Relaxed structures: LiAuF6

In LiAuF6, one Au atom in 4 was replaced by Ni, Ag or Cd. All runs used one cell of 32 atoms, in which the atoms and the lattice relaxed.

LiAuF6 (R-3), relaxed in PBEsol (our DFT code):
{"group": "R-3", "cell": {"a": 5.071, "c": 13.646}, "sites": [["Au", "3a", 0, 0, 0], ["F", "18f", 0.0152, 0.6432, 0.7478], ["Li", "3b", 0, 0, 0.5]]}

LiAuF6 (R-3), relaxed in r2SCAN+rVV10 (our DFT code):
{"group": "R-3", "cell": {"a": 4.871, "c": 13.587}, "sites": [["Au", "3a", 0, 0, 0], ["F", "18f", 0.0078, 0.3224, 0.0818], ["Li", "3b", 0, 0, 0.5]]}

LiAuF6 (R-3), relaxed in PBEsol+U (SIESTA):
{"group": "R-3", "cell": {"a": 4.873, "c": 13.536}, "sites": [["Au", "3a", 0, 0, 0], ["F", "18f", 0.0059, 0.66, 0.5836], ["Li", "3b", 0, 0, 0.5]]}

Ni substituting for Au in LiAuF6 (R-3), 1 in 4, spin-polarized, relaxed in r2SCAN (our DFT code) (doubtful):
{"group": "R-3", "cell": {"a": 9.866, "c": 13.454}, "sites": [["Au", "9e", 0, 0.5, 0], ["F", "18f", 0.0058, 0.6593, 0.917], ["F", "18f", 0.0063, 0.1797, 0.2507], ["F", "18f", 0.0109, 0.8391, 0.4144], ["F", "18f", 0.0124, 0.1517, 0.9247], ["Li", "3b", 0, 0, 0.5], ["Li", "9d", 0, 0.5, 0.5], ["Ni", "3a", 0, 0, 0]]}

Ni substituting for Au in LiAuF6 (R-3), 1 in 4, spin-polarized, relaxed in PBEsol (our DFT code):
{"group": "R-3", "cell": {"a": 10.045, "c": 13.481}, "sites": [["Au", "9e", 0, 0.5, 0], ["F", "18f", 0.0078, 0.1838, 0.2508], ["F", "18f", 0.0083, 0.6581, 0.9174], ["F", "18f", 0.0152, 0.8422, 0.4143], ["F", "18f", 0.0172, 0.1516, 0.9245], ["Li", "3b", 0, 0, 0.5], ["Li", "9d", 0, 0.5, 0.5], ["Ni", "3a", 0, 0, 0]]}

Ni substituting for Au in LiAuF6 (R-3), 1 in 4, spin-polarized, relaxed in r2SCAN+rVV10 (our DFT code):
{"group": "R-3", "cell": {"a": 9.684, "c": 13.387}, "sites": [["Au", "9e", 0, 0.5, 0], ["F", "18f", 0.0017, 0.6603, 0.9168], ["F", "18f", 0.0059, 0.175, 0.25], ["F", "18f", 0.0059, 0.8351, 0.4147], ["F", "18f", 0.009, 0.1528, 0.9244], ["Li", "3b", 0, 0, 0.5], ["Li", "9d", 0, 0.5, 0.5], ["Ni", "3a", 0, 0, 0]]}

Ni substituting for Au in LiAuF6 (R-3), 1 in 4, spin-polarized, relaxed in PBEsol+U (SIESTA):
{"group": "R-3", "cell": {"a": 9.675, "c": 13.358}, "sites": [["Au", "9e", 0, 0.5, 0], ["F", "18f", 0.0001, 0.1715, 0.5839], ["F", "18f", 0.0013, 0.673, 0.5847], ["F", "18f", 0.0033, 0.1525, 0.9227], ["F", "18f", 0.0094, 0.1691, 0.2472], ["Li", "3b", 0, 0, 0.5], ["Li", "9d", 0, 0.5, 0.5], ["Ni", "3a", 0, 0, 0]]}

Ag substituting for Au in LiAuF6 (R-3), 1 in 4, relaxed in r2SCAN (our DFT code) (doubtful):
{"group": "R-3", "cell": {"a": 9.913, "c": 13.617}, "sites": [["Ag", "3a", 0, 0, 0], ["Au", "9e", 0, 0.5, 0], ["F", "18f", 0.0052, 0.1808, 0.2523], ["F", "18f", 0.0056, 0.1585, 0.9193], ["F", "18f", 0.0072, 0.6819, 0.2507], ["F", "18f", 0.0133, 0.8407, 0.4144], ["Li", "3b", 0, 0, 0.5], ["Li", "9d", 0, 0.5, 0.5]]}

Ag substituting for Au in LiAuF6 (R-3), 1 in 4, relaxed in PBEsol (our DFT code):
{"group": "R-3", "cell": {"a": 10.123, "c": 13.605}, "sites": [["Ag", "3a", 0, 0, 0], ["Au", "9e", 0, 0.5, 0], ["F", "18f", 0.0063, 0.1857, 0.2526], ["F", "18f", 0.0087, 0.687, 0.2506], ["F", "18f", 0.009, 0.1572, 0.9192], ["F", "18f", 0.0181, 0.8443, 0.4142], ["Li", "3b", 0, 0, 0.5], ["Li", "9d", 0, 0.5, 0.5]]}

Ag substituting for Au in LiAuF6 (R-3), 1 in 4, relaxed in r2SCAN+rVV10 (our DFT code):
{"group": "R-3", "cell": {"a": 9.721, "c": 13.559}, "sites": [["Ag", "3a", 0, 0, 0], ["Au", "9e", 0, 0.5, 0], ["F", "18f", 0.0018, 0.1596, 0.9189], ["F", "18f", 0.0039, 0.6604, 0.9171], ["F", "18f", 0.0045, 0.1758, 0.2518], ["F", "18f", 0.0084, 0.8367, 0.4149], ["Li", "3b", 0, 0, 0.5], ["Li", "9d", 0, 0.5, 0.5]]}

Ag substituting for Au in LiAuF6 (R-3), 1 in 4, relaxed in PBEsol+U (SIESTA):
{"group": "R-3", "cell": {"a": 9.702, "c": 13.558}, "sites": [["Ag", "3a", 0, 0, 0], ["Au", "9e", 0, 0.5, 0], ["F", "18f", 0.0015, 0.8293, 0.4158], ["F", "18f", 0.0035, 0.3297, 0.4175], ["F", "18f", 0.0048, 0.8403, 0.0826], ["F", "18f", 0.0054, 0.169, 0.2506], ["Li", "3b", 0, 0, 0.5], ["Li", "9d", 0, 0.5, 0.5]]}

Cd substituting for Au in LiAuF6 (R-3), 1 in 4, spin-polarized, relaxed in r2SCAN (our DFT code) (doubtful):
{"group": "R-3", "cell": {"a": 9.947, "c": 13.662}, "sites": [["Au", "9e", 0, 0.5, 0], ["Cd", "3a", 0, 0, 0], ["F", "18f", 0.0048, 0.677, 0.256], ["F", "18f", 0.0087, 0.1722, 0.912], ["F", "18f", 0.0111, 0.1802, 0.2508], ["F", "18f", 0.0161, 0.8425, 0.4154], ["Li", "3b", 0, 0, 0.5], ["Li", "9d", 0, 0.5, 0.5]]}

Cd substituting for Au in LiAuF6 (R-3), 1 in 4, spin-polarized, relaxed in PBEsol (our DFT code):
{"group": "R-3", "cell": {"a": 10.149, "c": 13.657}, "sites": [["Au", "9e", 0, 0.5, 0], ["Cd", "3a", 0, 0, 0], ["F", "18f", 0.0063, 0.6807, 0.2566], ["F", "18f", 0.0138, 0.1851, 0.2501], ["F", "18f", 0.0148, 0.1721, 0.9123], ["F", "18f", 0.0204, 0.8457, 0.4151], ["Li", "3b", 0, 0, 0.5], ["Li", "9d", 0, 0.5, 0.5]]}

Cd substituting for Au in LiAuF6 (R-3), 1 in 4, spin-polarized, relaxed in r2SCAN+rVV10 (our DFT code):
{"group": "R-3", "cell": {"a": 9.766, "c": 13.585}, "sites": [["Au", "9e", 0, 0.5, 0], ["Cd", "3a", 0, 0, 0], ["F", "18f", 0.0021, 0.663, 0.9222], ["F", "18f", 0.0041, 0.1726, 0.9116], ["F", "18f", 0.0098, 0.1753, 0.2507], ["F", "18f", 0.0116, 0.8389, 0.416], ["Li", "3b", 0, 0, 0.5], ["Li", "9d", 0, 0.5, 0.5]]}

Cd substituting for Au in LiAuF6 (R-3), 1 in 4, spin-polarized, relaxed in PBEsol+U (SIESTA):
{"group": "R-3", "cell": {"a": 9.762, "c": 13.513}, "sites": [["Au", "9e", 0, 0.5, 0], ["Cd", "3a", 0, 0, 0], ["F", "18f", 0.0015, 0.8277, 0.0901], ["F", "18f", 0.0021, 0.6725, 0.5882], ["F", "18f", 0.0047, 0.8317, 0.4171], ["F", "18f", 0.0104, 0.169, 0.2491], ["Li", "3b", 0, 0, 0.5], ["Li", "9d", 0, 0.5, 0.5]]}
